Relaxed structures: PtNiGeSi

Hydrostatic pressure was applied to PtNiGeSi. The atoms and the lattice relaxed at each pressure.

PtNiGeSi (Pmm2), relaxed in r2SCAN (our DFT code):
{"group": "Pmm2", "cell": {"a": 3.377, "b": 3.401, "c": 4.841}, "sites": [["Ge", "1a", 0, 0, 0.1526], ["Ni", "1a", 0, 0, 0.6695], ["Pt", "1d", 0.5, 0.5, 0.3453], ["Si", "1d", 0.5, 0.5, 0.8325]]}

PtNiGeSi (Pmm2), relaxed in SOGGA (VASP):
{"group": "Pmm2", "cell": {"a": 3.314, "b": 3.33, "c": 4.884}, "sites": [["Ge", "1a", 0, 0, 0.1488], ["Ni", "1a", 0, 0, 0.6683], ["Pt", "1d", 0.5, 0.5, 0.3494], ["Si", "1d", 0.5, 0.5, 0.8336]]}

PtNiGeSi (Pmm2), relaxed in LDA (GPAW):
{"group": "Pmm2", "cell": {"a": 3.316, "b": 3.333, "c": 4.848}, "sites": [["Ge", "1a", 0, 0, 0.1518], ["Ni", "1a", 0, 0, 0.6703], ["Pt", "1d", 0.5, 0.5, 0.3469], ["Si", "1d", 0.5, 0.5, 0.831]]}

PtNiGeSi (Pmm2), relaxed in HSE06 (our DFT code):
{"group": "Pmm2", "cell": {"a": 3.332, "b": 3.406, "c": 4.844}, "sites": [["Ge", "1a", 0, 0, 0.8487], ["Ni", "1a", 0, 0, 0.3323], ["Pt", "1d", 0.5, 0.5, 0.6522], ["Si", "1d", 0.5, 0.5, 0.1668]]}

PtNiGeSi (Pmm2), relaxed in HSEsol (our DFT code):
{"group": "Pmm2", "cell": {"a": 3.298, "b": 3.376, "c": 4.818}, "sites": [["Ge", "1a", 0, 0, 0.8492], ["Ni", "1a", 0, 0, 0.3327], ["Pt", "1d", 0.5, 0.5, 0.6515], ["Si", "1d", 0.5, 0.5, 0.1665]]}

PtNiGeSi (Pmm2), at 2.5 GPa, relaxed in r2SCAN (our DFT code):
{"group": "Pmm2", "cell": {"a": 3.351, "b": 3.377, "c": 4.835}, "sites": [["Ge", "1a", 0, 0, 0.1513], ["Ni", "1a", 0, 0, 0.6695], ["Pt", "1d", 0.5, 0.5, 0.3462], ["Si", "1d", 0.5, 0.5, 0.833]]}

PtNiGeSi (Pmm2), at 2.5 GPa, relaxed in PBEsol (our DFT code):
{"group": "Pmm2", "cell": {"a": 3.317, "b": 3.337, "c": 4.87}, "sites": [["Ge", "1a", 0, 0, 0.1497], ["Ni", "1a", 0, 0, 0.6692], ["Pt", "1d", 0.5, 0.5, 0.3485], ["Si", "1d", 0.5, 0.5, 0.8326]]}

PtNiGeSi (Pmm2), at 2.5 GPa, relaxed in SOGGA (VASP):
{"group": "Pmm2", "cell": {"a": 3.296, "b": 3.31, "c": 4.875}, "sites": [["Ge", "1a", 0, 0, 0.1478], ["Ni", "1a", 0, 0, 0.6681], ["Pt", "1d", 0.5, 0.5, 0.3501], ["Si", "1d", 0.5, 0.5, 0.8341]]}

PtNiGeSi (Pmm2), at 2.5 GPa, relaxed in LDA (GPAW):
{"group": "Pmm2", "cell": {"a": 3.296, "b": 3.312, "c": 4.84}, "sites": [["Ge", "1a", 0, 0, 0.1506], ["Ni", "1a", 0, 0, 0.6701], ["Pt", "1d", 0.5, 0.5, 0.3478], ["Si", "1d", 0.5, 0.5, 0.8315]]}

PtNiGeSi (Pmm2), at 2.5 GPa, relaxed in HSE06 (our DFT code):
{"group": "Pmm2", "cell": {"a": 3.308, "b": 3.387, "c": 4.835}, "sites": [["Ge", "1a", 0, 0, 0.8497], ["Ni", "1a", 0, 0, 0.3324], ["Pt", "1d", 0.5, 0.5, 0.6515], ["Si", "1d", 0.5, 0.5, 0.1663]]}

PtNiGeSi (Pmm2), at 2.5 GPa, relaxed in HSEsol (our DFT code):
{"group": "Pmm2", "cell": {"a": 3.277, "b": 3.358, "c": 4.809}, "sites": [["Ge", "1a", 0, 0, 0.8502], ["Ni", "1a", 0, 0, 0.3328], ["Pt", "1d", 0.5, 0.5, 0.6509], ["Si", "1d", 0.5, 0.5, 0.1661]]}

PtNiGeSi (Pmm2), at 5 GPa, relaxed in r2SCAN (our DFT code):
{"group": "Pmm2", "cell": {"a": 3.328, "b": 3.354, "c": 4.832}, "sites": [["Ge", "1a", 0, 0, 0.1502], ["Ni", "1a", 0, 0, 0.6694], ["Pt", "1d", 0.5, 0.5, 0.3471], ["Si", "1d", 0.5, 0.5, 0.8334]]}

PtNiGeSi (Pmm2), at 5 GPa, relaxed in PBEsol (our DFT code):
{"group": "Pmm2", "cell": {"a": 3.299, "b": 3.316, "c": 4.861}, "sites": [["Ge", "1a", 0, 0, 0.1486], ["Ni", "1a", 0, 0, 0.669], ["Pt", "1d", 0.5, 0.5, 0.3493], ["Si", "1d", 0.5, 0.5, 0.8332]]}

PtNiGeSi (Pmm2), at 5 GPa, relaxed in SOGGA (VASP):
{"group": "Pmm2", "cell": {"a": 3.28, "b": 3.291, "c": 4.865}, "sites": [["Ge", "1a", 0, 0, 0.1468], ["Ni", "1a", 0, 0, 0.6678], ["Pt", "1d", 0.5, 0.5, 0.3507], ["Si", "1d", 0.5, 0.5, 0.8347]]}

PtNiGeSi (Pmm2), at 5 GPa, relaxed in LDA (GPAW):
{"group": "Pmm2", "cell": {"a": 3.278, "b": 3.294, "c": 4.832}, "sites": [["Ge", "1a", 0, 0, 0.1496], ["Ni", "1a", 0, 0, 0.6699], ["Pt", "1d", 0.5, 0.5, 0.3485], ["Si", "1d", 0.5, 0.5, 0.832]]}

PtNiGeSi (Pmm2), at 5 GPa, relaxed in HSE06 (our DFT code):
{"group": "Pmm2", "cell": {"a": 3.287, "b": 3.369, "c": 4.826}, "sites": [["Ge", "1a", 0, 0, 0.8507], ["Ni", "1a", 0, 0, 0.3325], ["Pt", "1d", 0.5, 0.5, 0.6509], ["Si", "1d", 0.5, 0.5, 0.1659]]}

PtNiGeSi (Pmm2), at 5 GPa, relaxed in HSEsol (our DFT code):
{"group": "Pmm2", "cell": {"a": 3.257, "b": 3.342, "c": 4.801}, "sites": [["Ge", "1a", 0, 0, 0.8511], ["Ni", "1a", 0, 0, 0.3329], ["Pt", "1d", 0.5, 0.5, 0.6503], ["Si", "1d", 0.5, 0.5, 0.1657]]}

PtNiGeSi (Pmm2), at 7.5 GPa, relaxed in r2SCAN (our DFT code):
{"group": "Pmm2", "cell": {"a": 3.307, "b": 3.333, "c": 4.827}, "sites": [["Ge", "1a", 0, 0, 0.1491], ["Ni", "1a", 0, 0, 0.6693], ["Pt", "1d", 0.5, 0.5, 0.3478], ["Si", "1d", 0.5, 0.5, 0.8338]]}

PtNiGeSi (Pmm2), at 7.5 GPa, relaxed in PBEsol (our DFT code):
{"group": "Pmm2", "cell": {"a": 3.282, "b": 3.297, "c": 4.853}, "sites": [["Ge", "1a", 0, 0, 0.1476], ["Ni", "1a", 0, 0, 0.6688], ["Pt", "1d", 0.5, 0.5, 0.3499], ["Si", "1d", 0.5, 0.5, 0.8337]]}

PtNiGeSi (Pmm2), at 7.5 GPa, relaxed in SOGGA (VASP):
{"group": "Pmm2", "cell": {"a": 3.264, "b": 3.274, "c": 4.855}, "sites": [["Ge", "1a", 0, 0, 0.1459], ["Ni", "1a", 0, 0, 0.6676], ["Pt", "1d", 0.5, 0.5, 0.3514], ["Si", "1d", 0.5, 0.5, 0.8351]]}

PtNiGeSi (Pmm2), at 7.5 GPa, relaxed in LDA (GPAW):
{"group": "Pmm2", "cell": {"a": 3.262, "b": 3.276, "c": 4.824}, "sites": [["Ge", "1a", 0, 0, 0.1486], ["Ni", "1a", 0, 0, 0.6696], ["Pt", "1d", 0.5, 0.5, 0.3492], ["Si", "1d", 0.5, 0.5, 0.8325]]}

PtNiGeSi (Pmm2), at 7.5 GPa, relaxed in HSE06 (our DFT code):
{"group": "Pmm2", "cell": {"a": 3.267, "b": 3.352, "c": 4.818}, "sites": [["Ge", "1a", 0, 0, 0.8516], ["Ni", "1a", 0, 0, 0.3326], ["Pt", "1d", 0.5, 0.5, 0.6504], ["Si", "1d", 0.5, 0.5, 0.1655]]}

PtNiGeSi (Pmm2), at 7.5 GPa, relaxed in HSEsol (our DFT code):
{"group": "Pmm2", "cell": {"a": 3.238, "b": 3.325, "c": 4.795}, "sites": [["Ge", "1a", 0, 0, 0.852], ["Ni", "1a", 0, 0, 0.3329], ["Pt", "1d", 0.5, 0.5, 0.6498], ["Si", "1d", 0.5, 0.5, 0.1654]]}
